Crystal record: Fe7CoN2 (I4/mmm)

This crystal was modelled from Mn4N (Pm-3m) by replacing 87.5% of the Mn by Fe in an ordered pattern, then replacing Mn by Co.

How was it computed?
The geometry is from r2SCAN (our DFT code, 500 eV cutoff) under symmetry constraints. Values from the hybrid HSE06 (our DFT code) follow a separate relaxation.

Computing times, on virtual CPUs of a shared AMD EPYC server
Method | k-points | One run
r2SCAN (our DFT code) | 9×9×9 | 2.7 min on 1 CPU
MS0 (VASP) | 9×9×9 | not given
r2SCAN (our DFT code, second run) | 9×9×9 | 70 s on 1 CPU
HSE06 (our DFT code) | 9×9×9 | 85 s on 16 CPUs
HSE06 (VASP) | 5×5×5 | not given
PBEsol+DMFT (w2dynamics) | 10×10×10 | not given
One run is the wall time to compute the 10-atom cell from scratch, at fixed geometry with those k-points, plus any analysis of its bands, orbitals and charges, which differs between methods. DMFT's k-points and times are for primitive cells, which can have fewer atoms, and one run covers its bands and all the iterations of its loop.

r2SCAN tends to overstate a metal's moments. HSE06 tends to make a metal's bands too wide and its moments too large, so a GGA is often nearer to measurement. Bulk Fe7CoN2 was computed with parallel spins. At its relaxed geometry under PBEsol, the lower of two antiparallel starts ends about 30 meV per magnetic atom higher, and no other order was tried. That test may not hold for r2SCAN, which finds much larger moments.

What does the calculation predict?
Formation energy (eV/atom): r2SCAN gives −0.051, HSE06 gives −0.081
Spin moment per atom (μB): r2SCAN gives 2.06, HSE06 gives 2.16
Volume per atom (Å³): r2SCAN gives 10.81, HSE06 gives 11.30

It has no band gap in r2SCAN, and the states at the Fermi level are mainly Fe d. It has none in HSE06 either. In GPAW, PBEsol gives a volume per atom of 10.22 Å³ (while in our DFT code it gives 10.01 Å³). PBEsol in our DFT code disagrees on the spin moment per atom, giving 1.48 μB. Dynamical mean-field theory (PBEsol+DMFT in w2dynamics; U = 8.1 eV and J = 0.88 eV on Co d; U = 7.2 eV and J = 0.82 eV on Fe d; a static U of 6 eV on N p) describes the paramagnet at 600 K. Such results depend on U and J, and some true Mott insulators stay metals. The paramagnet is a bad metal, in which d electrons of Fe scatter too strongly to form quasiparticles, so it has no mass enhancement. It has unscreened d moments of up to 2.8 μB.

What is known of its stability?
At 0 K, r2SCAN finds no imaginary vibration at the zone centre.

Where are the atoms?
The crystal is tetragonal (I4/mmm). Its primitive cell in extended XYZ format, in Å:
10
Lattice="0 -3.8213 -3.7005 -3.8213 0 -3.7005 0 3.8213 -3.7005" pbc="T T T"
N -1.911 -1.911 -5.537
N -1.911 1.911 -5.564
Fe 0 0 0
Fe 0 0 -3.701
Fe 0 -1.911 -1.85
Fe 0 1.911 -1.85
Fe -1.911 0 -1.85
Fe -1.911 0 -5.551
Fe -1.911 1.911 -3.701
Co -1.911 -1.911 -3.701